Relaxed structures: CsCNSe

Films of CsCNSe with (010) faces were cut to different thicknesses. Each has the bulk's composition, and bare surfaces. The in-plane lattice was held at the bulk's, and all atoms relaxed.

CsCNSe (Pnma), relaxed in r2SCAN (VASP):
{"group": "Pnma", "cell": {"a": 8.229, "b": 6.425, "c": 8.571}, "sites": [["C", "4c", 0.1858, 0.25, 0.4432], ["Cs", "4c", 0.1798, 0.25, 0.8861], ["N", "4c", 0.2016, 0.75, 0.0287], ["Se", "4c", 0.02, 0.25, 0.3085]]}

The (010) surface of CsCNSe (Pnma), 6.3 Å film, relaxed in r2SCAN (VASP):
16
Lattice="8.5715 0 0 0 8.2286 0 0 0 16.1739" pbc="T T F"
Se 2.738 0.308 6.31
C 3.927 1.642 6.349
Se 1.548 4.422 6.31
C 0.359 5.757 6.349
N 4.708 2.527 6.409
N 8.15 6.642 6.409
Cs 7.735 1.55 6.634
Cs 5.123 5.664 6.634
Cs 3.449 2.564 9.54
Cs 0.837 6.679 9.54
N 0.422 1.587 9.765
C 8.213 2.472 9.825
N 3.864 5.701 9.765
C 4.644 6.586 9.825
Se 7.023 3.807 9.863
Se 5.834 7.921 9.863

The (010) surface of CsCNSe (Pnma), 6.3 Å film, relaxed in PBEsol (VASP):
16
Lattice="8.4231 0 0 0 8.0844 0 0 0 16.1739" pbc="T T F"
Se 2.663 0.313 6.301
Se 1.549 4.355 6.301
C 3.859 1.643 6.356
N 4.648 2.528 6.43
C 0.353 5.686 6.356
N 7.987 6.57 6.43
Cs 7.613 1.568 6.665
Cs 5.021 5.61 6.665
Cs 3.402 2.475 9.509
Cs 0.81 6.517 9.509
N 0.437 1.514 9.744
N 3.775 5.556 9.744
C 8.07 2.399 9.818
C 4.564 6.441 9.818
Se 6.874 3.73 9.873
Se 5.76 7.772 9.873

The (010) surface of CsCNSe (Pnma), 9.5 Å film, relaxed in r2SCAN (VASP):
24
Lattice="8.5715 0 0 0 8.2286 0 0 0 19.3478" pbc="T T F"
Se 2.736 0.227 6.426
C 3.921 1.567 6.428
N 4.702 2.452 6.449
Se 1.55 4.341 6.426
C 0.364 5.681 6.428
N 8.156 6.567 6.449
Cs 7.733 1.451 6.52
Cs 5.124 5.565 6.52
N 0.236 1.646 9.674
Cs 3.316 2.572 9.674
C 8.074 2.573 9.674
Se 6.917 3.931 9.674
N 4.05 5.76 9.674
Cs 0.969 6.686 9.674
C 4.783 6.687 9.674
Se 5.94 8.046 9.674
Cs 7.733 1.451 12.828
Cs 5.124 5.565 12.828
Se 2.736 0.227 12.921
C 3.921 1.567 12.92
N 4.702 2.452 12.899
Se 1.55 4.341 12.921
C 0.364 5.681 12.92
N 8.156 6.567 12.899

The (010) surface of CsCNSe (Pnma), 9.5 Å film, relaxed in PBEsol (VASP):
24
Lattice="8.4231 0 0 0 8.0844 0 0 0 19.3478" pbc="T T F"
C 3.85 1.546 6.445
N 4.64 2.433 6.449
C 0.361 5.588 6.445
N 7.995 6.475 6.449
Se 2.658 0.209 6.464
Se 1.553 4.251 6.464
Cs 7.608 1.447 6.553
Cs 5.027 5.49 6.553
N 0.232 1.583 9.674
Cs 3.265 2.486 9.674
C 7.916 2.515 9.674
Se 6.753 3.873 9.674
N 3.98 5.625 9.674
Cs 0.947 6.529 9.674
C 4.718 6.558 9.674
Se 5.882 7.915 9.674
Cs 7.608 1.447 12.794
Cs 5.027 5.49 12.794
Se 2.658 0.209 12.884
C 3.85 1.546 12.903
N 4.64 2.433 12.899
Se 1.553 4.251 12.884
C 0.361 5.588 12.903
N 7.995 6.475 12.899

The (010) surface of CsCNSe (Pnma), 9.5 Å film, relaxed in HSE06 (VASP):
24
Lattice="8.6108 0 0 0 8.3277 0 0 0 19.3478" pbc="T T F"
Se 2.84 0.368 6.252
C 4.038 1.701 6.253
N 4.826 2.569 6.274
Se 1.465 4.532 6.252
C 0.268 5.865 6.253
N 8.09 6.733 6.274
Cs 7.855 1.537 6.396
Cs 5.062 5.701 6.396
N 0.31 1.484 9.674
Cs 3.426 2.411 9.674
C 8.173 2.391 9.674
Se 7.005 3.745 9.674
N 3.996 5.648 9.674
Cs 0.879 6.575 9.674
C 4.743 6.555 9.674
Se 5.911 7.909 9.674
Cs 7.855 1.537 12.952
Cs 5.062 5.701 12.952
Se 2.84 0.368 13.096
C 4.038 1.701 13.095
N 4.826 2.569 13.074
Se 1.465 4.532 13.096
C 0.268 5.865 13.095
N 8.09 6.733 13.074

The (010) surface of CsCNSe (Pnma), 12.7 Å film, relaxed in r2SCAN (VASP):
32
Lattice="8.5715 0 0 0 8.2286 0 0 0 22.5217" pbc="T T F"
Se 2.735 0.303 6.364
C 3.921 1.643 6.379
N 4.701 2.529 6.413
Se 1.551 4.418 6.364
C 0.364 5.757 6.379
N 8.156 6.643 6.413
Cs 7.729 1.533 6.529
Cs 5.129 5.647 6.529
Cs 3.315 2.64 9.597
Cs 0.971 6.754 9.597
N 0.241 1.685 9.679
C 8.079 2.612 9.7
Se 6.924 3.974 9.713
N 4.045 5.8 9.679
C 4.778 6.726 9.7
Se 5.933 8.088 9.713
Se 2.638 0.14 12.809
C 3.794 1.502 12.822
N 4.527 2.429 12.842
Se 1.648 4.255 12.809
C 0.492 5.617 12.822
N 8.33 6.543 12.842
Cs 7.601 1.475 12.924
Cs 5.257 5.589 12.924
Cs 3.443 2.582 15.992
Cs 0.843 6.696 15.992
N 0.415 1.585 16.109
C 8.207 2.472 16.143
N 3.87 5.7 16.109
C 4.65 6.586 16.143
Se 7.02 3.811 16.157
Se 5.837 7.925 16.157

The (010) surface of CsCNSe (Pnma), 12.7 Å film, relaxed in PBEsol (VASP):
32
Lattice="8.4231 0 0 0 8.0844 0 0 0 22.5217" pbc="T T F"
Se 2.658 0.284 6.408
C 3.851 1.621 6.409
N 4.64 2.508 6.43
Se 1.553 4.327 6.408
C 0.361 5.663 6.409
N 7.995 6.551 6.43
Cs 7.603 1.527 6.58
Cs 5.032 5.569 6.58
Cs 3.265 2.557 9.602
Cs 0.947 6.599 9.602
N 0.239 1.62 9.686
C 7.923 2.551 9.715
Se 6.762 3.913 9.735
N 3.973 5.663 9.686
C 4.712 6.594 9.715
Se 5.873 7.955 9.735
Se 2.551 0.129 12.786
C 3.711 1.491 12.807
N 4.45 2.422 12.835
Se 1.661 4.172 12.786
C 0.5 5.533 12.807
N 8.184 6.464 12.835
Cs 7.476 1.485 12.92
Cs 5.158 5.527 12.92
Cs 3.392 2.515 15.942
Cs 0.82 6.558 15.942
N 0.428 1.534 16.092
C 8.062 2.421 16.113
Se 6.87 3.758 16.114
N 3.783 5.576 16.092
C 4.572 6.463 16.113
Se 5.765 7.8 16.114

The (010) surface of CsCNSe (Pnma), 12.7 Å film, relaxed in HSE06 (VASP):
32
Lattice="8.6108 0 0 0 8.3277 0 0 0 22.5217" pbc="T T F"
Se 2.82 0.414 6.208
C 4.011 1.753 6.228
Se 1.485 4.578 6.208
C 0.295 5.917 6.228
N 4.793 2.627 6.261
N 8.124 6.791 6.261
Cs 7.831 1.608 6.406
Cs 5.086 5.772 6.406
N 0.27 1.69 9.616
Cs 3.385 2.639 9.553
N 4.036 5.854 9.616
Cs 0.92 6.803 9.553
C 8.144 2.603 9.658
Se 6.989 3.969 9.699
C 4.772 6.767 9.658
Se 5.928 8.133 9.699
Se 2.683 0.195 12.823
Se 1.622 4.359 12.823
C 3.839 1.56 12.864
N 4.575 2.474 12.905
C 0.467 5.724 12.864
N 8.341 6.638 12.905
Cs 7.691 1.525 12.969
Cs 5.225 5.689 12.969
Cs 3.525 2.555 16.115
Cs 0.78 6.719 16.115
N 0.487 1.536 16.261
C 8.316 2.411 16.294
Se 7.126 3.75 16.314
N 3.818 5.7 16.261
C 4.6 6.575 16.294
Se 5.79 7.914 16.314

The (010) surface of CsCNSe (Pnma), 15.9 Å film, relaxed in r2SCAN (VASP):
40
Lattice="8.5715 0 0 0 8.2286 0 0 0 25.6956" pbc="T T F"
Se 2.737 0.248 6.344
C 3.923 1.587 6.341
Se 1.549 4.362 6.344
C 0.362 5.701 6.341
N 4.704 2.472 6.359
N 8.153 6.587 6.359
Cs 7.733 1.473 6.472
Cs 5.125 5.587 6.472
N 0.243 1.645 9.623
Cs 3.317 2.59 9.585
C 8.081 2.571 9.641
N 4.043 5.759 9.623
Cs 0.969 6.705 9.585
C 4.777 6.685 9.641
Se 6.923 3.931 9.654
Se 5.934 8.046 9.654
Se 2.64 0.143 12.848
C 3.795 1.509 12.848
Cs 7.601 1.454 12.848
N 4.529 2.433 12.848
Se 1.645 4.257 12.848
C 0.491 5.623 12.848
Cs 5.257 5.568 12.848
N 8.328 6.547 12.848
Se 6.923 3.931 16.042
Se 5.934 8.046 16.042
N 0.243 1.645 16.072
Cs 3.317 2.59 16.11
C 8.081 2.571 16.055
N 4.043 5.759 16.072
Cs 0.969 6.705 16.11
C 4.777 6.685 16.055
Cs 7.733 1.473 19.224
Cs 5.125 5.587 19.224
N 4.704 2.472 19.337
N 8.153 6.587 19.337
Se 2.737 0.248 19.352
C 3.923 1.587 19.355
Se 1.549 4.362 19.352
C 0.362 5.701 19.355

The (010) surface of CsCNSe (Pnma), 15.9 Å film, relaxed in PBEsol (VASP):
40
Lattice="8.4231 0 0 0 8.0844 0 0 0 25.6956" pbc="T T F"
Se 2.659 0.24 6.411
C 3.85 1.577 6.41
N 4.639 2.464 6.429
Se 1.553 4.282 6.411
C 0.361 5.62 6.41
N 7.995 6.506 6.429
Cs 7.605 1.48 6.55
Cs 5.029 5.522 6.55
Cs 3.263 2.514 9.62
Cs 0.948 6.556 9.62
N 0.241 1.584 9.657
C 7.925 2.515 9.679
Se 6.763 3.875 9.694
N 3.971 5.626 9.657
C 4.71 6.557 9.679
Se 5.872 7.917 9.694
Se 2.554 0.101 12.848
Cs 7.473 1.433 12.848
C 3.712 1.468 12.848
N 4.451 2.398 12.848
Se 1.658 4.143 12.848
C 0.5 5.51 12.848
Cs 5.162 5.475 12.848
N 8.184 6.44 12.848
N 0.241 1.584 16.039
C 7.925 2.515 16.017
Se 6.763 3.875 16.001
N 3.971 5.626 16.039
C 4.71 6.557 16.017
Se 5.872 7.917 16.001
Cs 3.263 2.514 16.075
Cs 0.948 6.556 16.075
Cs 7.605 1.48 19.146
Cs 5.029 5.522 19.146
Se 2.659 0.24 19.285
C 3.85 1.577 19.286
N 4.639 2.464 19.267
Se 1.553 4.282 19.285
C 0.361 5.62 19.286
N 7.995 6.506 19.267

The (010) surface of CsCNSe (Pnma), 15.9 Å film, relaxed in HSE06 (VASP):
40
Lattice="8.6108 0 0 0 8.3277 0 0 0 25.6956" pbc="T T F"
Se 2.829 0.341 6.11
C 4.02 1.679 6.13
Se 1.477 4.505 6.11
C 0.286 5.843 6.13
N 4.803 2.552 6.161
N 8.113 6.716 6.161
Cs 7.837 1.528 6.293
Cs 5.08 5.691 6.293
N 0.274 1.603 9.516
C 8.148 2.517 9.549
Cs 3.39 2.553 9.488
N 4.031 5.767 9.516
Cs 0.916 6.717 9.488
C 4.768 6.681 9.549
Se 6.992 3.882 9.582
Se 5.924 8.045 9.582
Se 2.681 0.195 12.848
Cs 7.679 1.486 12.848
C 3.833 1.567 12.848
N 4.569 2.481 12.848
Se 1.625 4.359 12.848
C 0.473 5.731 12.848
Cs 5.238 5.65 12.848
N 8.348 6.645 12.848
C 8.148 2.517 16.147
Se 6.992 3.882 16.114
C 4.768 6.681 16.147
Se 5.924 8.045 16.114
N 0.274 1.603 16.18
Cs 3.39 2.553 16.207
N 4.031 5.767 16.18
Cs 0.916 6.717 16.207
Cs 7.837 1.528 19.403
Cs 5.08 5.691 19.403
N 4.803 2.552 19.534
N 8.113 6.716 19.534
Se 2.829 0.341 19.585
C 4.02 1.679 19.566
Se 1.477 4.505 19.585
C 0.286 5.843 19.566
